Relaxed structures: ZrCuSiAs

The amount of Ni in ZrCuSiAs was varied, by putting it in place of one Si atom in cells of 32 and 16 atoms. In each cell the atoms and the lattice relaxed.

ZrCuSiAs (P4/nmm), relaxed in AM05 (Quantum ESPRESSO):
{"group": "P4/nmm", "origin": 2, "cell": {"a": 3.635, "c": 9.473}, "sites": [["As", "2c", 0.25, 0.25, 0.3209], ["Cu", "2b", 0.25, 0.75, 0.5], ["Si", "2a", 0.25, 0.75, 0], ["Zr", "2c", 0.25, 0.25, 0.7752]]}

Ni substituting for Si in ZrCuSiAs (P4/nmm), 12.5% Ni, relaxed in r2SCAN (VASP):
{"group": "I-4m2", "cell": {"a": 7.303, "c": 19.283}, "sites": [["As", "8i", 0, 0.2485, 0.8405], ["As", "8i", 0, 0.2495, 0.3378], ["Cu", "2c", 0, 0.5, 0.25], ["Cu", "2d", 0, 0.5, 0.75], ["Cu", "4e", 0, 0, 0.2489], ["Cu", "8h", 0.2482, 0.2518, 0.75], ["Ni", "2a", 0, 0, 0], ["Si", "2b", 0, 0, 0.5], ["Si", "4f", 0, 0.5, 0.5002], ["Si", "8g", 0.2423, 0.2423, 0], ["Zr", "8i", 0, 0.2493, 0.6113], ["Zr", "8i", 0, 0.2551, 0.1113]]}

Ni substituting for Si in ZrCuSiAs (P4/nmm), 12.5% Ni, relaxed in PBEsol (VASP):
{"group": "I-4m2", "cell": {"a": 7.279, "c": 18.876}, "sites": [["As", "8i", 0, 0.2486, 0.8421], ["As", "8i", 0, 0.2494, 0.3392], ["Cu", "2c", 0, 0.5, 0.25], ["Cu", "2d", 0, 0.5, 0.75], ["Cu", "4e", 0, 0, 0.2489], ["Cu", "8h", 0.2481, 0.2519, 0.75], ["Ni", "2a", 0, 0, 0], ["Si", "2b", 0, 0, 0.5], ["Si", "4f", 0, 0.5, 0], ["Si", "8g", 0.241, 0.241, 0], ["Zr", "8i", 0, 0.2493, 0.6127], ["Zr", "8i", 0, 0.2543, 0.1131]]}

Ni substituting for Si in ZrCuSiAs (P4/nmm), 25% Ni, relaxed in r2SCAN (VASP):
{"group": "I-42m", "cell": {"a": 5.179, "c": 19.079}, "sites": [["As", "8i", 0.2478, 0.2478, 0.84], ["Cu", "4d", 0, 0.5, 0.25], ["Cu", "4e", 0, 0, 0.2503], ["Ni", "2a", 0, 0, 0], ["Si", "2b", 0, 0, 0.5], ["Si", "4c", 0, 0.5, 0], ["Zr", "8i", 0.2472, 0.2472, 0.6105]]}

Ni substituting for Si in ZrCuSiAs (P4/nmm), 25% Ni, relaxed in PBEsol (VASP):
{"group": "I-42m", "cell": {"a": 5.164, "c": 18.652}, "sites": [["As", "8i", 0.2482, 0.2482, 0.8418], ["Cu", "4d", 0, 0.5, 0.25], ["Cu", "4e", 0, 0, 0.2502], ["Ni", "2a", 0, 0, 0], ["Si", "2b", 0, 0, 0.5], ["Si", "4c", 0, 0.5, 0], ["Zr", "8i", 0.2483, 0.2483, 0.6123]]}

Ni substituting for Si in ZrCuSiAs (P4/nmm), 25% Ni, relaxed in AM05 (Quantum ESPRESSO):
{"group": "I-42m", "cell": {"a": 5.158, "c": 18.558}, "sites": [["As", "8i", 0.2482, 0.2482, 0.8422], ["Cu", "4d", 0, 0.5, 0.25], ["Cu", "4e", 0, 0, 0.2502], ["Ni", "2a", 0, 0, 0], ["Si", "2b", 0, 0, 0.5], ["Si", "4c", 0, 0.5, 0], ["Zr", "8i", 0.2483, 0.2483, 0.6127]]}
